Orthorhombic V2Ga4O9 from first principles

The starting structure is that of Bi2Ga2Al2O9 (Pbam), with Bi replaced by V, and Al replaced by Ga.

Method
VASP relaxed the atoms and the lattice in PBE+U, with PBE PAW potentials (O, V_pv, Ga_d), a 520 eV cutoff, Gaussian smearing of 0.05 eV, U = 3.25 eV on V d and 3×3×4 k-points along the computed cell's own vectors. r2SCAN was run once at that geometry, with no U, from the same starting spins. The spins are collinear and spin–orbit coupling is left out, so no moment has an orbital part. An atom's moment is the part within a sphere round it, so the atoms' moments needn't add up to the cell's. In a test, such moments on V to Ni lay typically 0.2 to 0.4 μB from measured ordered moments. In a test, a search of spin orders like the one below ended with antiparallel spins for three in four known antiferromagnets, and with parallel ones for seven in eight ferromagnets.

Computing times, on virtual CPUs of a shared Intel Xeon server
Method | k-points | Work | Runs | Total CPU time
PBE+U (VASP) | 3×3×4 | 1 cell of 30 atoms, relaxed | 7 | 9.6 h
r2SCAN (VASP) | 3×3×4 | 1 cell of 30 atoms, fixed geometry | 1 | 1.7 h
A total includes any relaxation, mostly from another method's geometry, and further runs for band edges, spin states, other properties or references, whose cells and meshes can differ.

A machine-learned potential finds that the relaxed structure, once disturbed, distorts and gains about 56 meV per atom or more. The PBE+U formation energy is against the pure elements, each relaxed by the same method but with no U on V. It includes the fitted corrections of Wang et al. (2021) that the Materials Project uses: −0.687 eV for each O and −1.700 eV for each V. In a test on known compounds, such values lay typically 0.05 eV per atom from measured enthalpies, and over 0.18 in one case of ten. It doesn't show whether the crystal is stable against other compounds.

Results
Net spin moment of the 30-atom cell: PBE+U gives 8.00 μB, r2SCAN gives 8.00 μB
Formation energy: PBE+U gives −2.124 eV/atom
Volume: PBE+U gives 13.14 Å³ per atom

In PBE+U the state given has parallel spins, and a gap at the computed k-points. Its spins started with sizes of 3 μB on V. The crystal was first relaxed from a start with parallel spins, and two other patterns of signs were then tried at that geometry. The first state is the one given. The nearest other had antiparallel spins that cancel, and lay within 1 meV per atom of V of it, above or below. So small a difference leaves the true order open. The relaxation kept the symmetry of the atoms and their starting spins. Any distortions of under 0.02 Å were then averaged out.

Structure
The crystal is orthorhombic, Pbam (No. 55), with a = 7.952 Å, b = 8.116 Å, c = 6.107 Å. These and the sites are of the conventional cell, and the computed one has 30 atoms.

Element | Site | Position | Spin moment in PBE+U (μB) | Spin moment in r2SCAN (μB)
O | 4h | 0.3345, 0.0503, 1/2 | −0.01 | 0.00
O | 8i | 0.1113, 0.2801, 0.2630 | −0.02 | −0.02
O | 4g | 0.3654, 0.0869, 0 | 0.00 | 0.00
O | 2a | 0, 0, 0 | 0.00 | 0.00
V | 4h | 0.2642, 0.2870, 1/2 | 1.91 | 1.86
Ga | 4f | 0, 1/2, 0.2434 | 0.02 | 0.02
Ga | 4g | 0.1469, 0.1618, 0 | 0.01 | 0.01